Crystal record: NaPtAgGe2 (I-4m2)

NaPtAgGe2 was built from SrPdAgGe2 (I-4m2) by replacing Pd by Pt, then replacing Sr by Na.

The geometry is from PBEsol (our DFT code, 420 eV cutoff) under symmetry constraints. Values from the hybrid HSE06 (our DFT code) and the machine-learned potential SevenNet-0 follow a separate relaxation.

Computing times, on virtual CPUs of a shared AMD EPYC server
Method | k-points | One run
PBEsol (our DFT code) | 9×9×9 | 39 s on 1 CPU
r2SCAN (our DFT code) | 9×9×9 | 55 s on 1 CPU
HSE06 (our DFT code) | 7×7×7 | 57 s on 4 CPUs
SevenNet-0 | n/a | under 1 s on 1 CPU
One run is the wall time to compute the 5-atom cell from scratch, at fixed geometry with those k-points, plus any analysis of its bands, orbitals and charges, which differs between methods.

HSE06 tends to make a metal's bands too wide and its moments too large, so a GGA is often nearer to measurement. The density of states is a broadened average over interpolated bands, and can be 20% or more from the value at the Fermi level itself.

Property | Method and value
Formation energy (eV/atom) | PBEsol gives −0.207, HSE06 gives −0.207, SevenNet-0 gives −0.248
Volume per atom (Å³) | PBEsol gives 19.19, HSE06 gives 19.64, SevenNet-0 gives 20.09
Bulk modulus (GPa) | PBEsol gives 75, HSE06 gives 73
Density of states at E_F (states/eV per atom) | PBEsol gives 0.40, HSE06 gives 0.30
Shear modulus (GPa) | PBEsol gives 16, HSE06 gives 6
Debye temperature from elasticity (K) | PBEsol gives 175, HSE06 gives 112

It has no band gap in PBEsol, and the states at the Fermi level are mainly Ge p and Pt d. It has none in HSE06 either. mBEEF in the program VASP has no result, as its relaxation didn't settle in 14 steps.

At 0 K, PBEsol finds no imaginary vibration at the zone centre, though SevenNet-0 finds it unstable, with imaginary vibration at the zone centre (down to 41i cm⁻¹).

data_NaPtAgGe2
_symmetry_space_group_name_H-M 'I-4m2'
_symmetry_Int_Tables_number 119
_cell_length_a 4.348
_cell_length_b 4.348
_cell_length_c 10.153
_cell_angle_alpha 90
_cell_angle_beta 90
_cell_angle_gamma 90
loop_
_atom_site_label
_atom_site_fract_x
_atom_site_fract_y
_atom_site_fract_z
Ge1 0 0 0.3776
Na1 0 0 0
Pt1 0 0.5 0.25
Ag1 0.5 0 0.25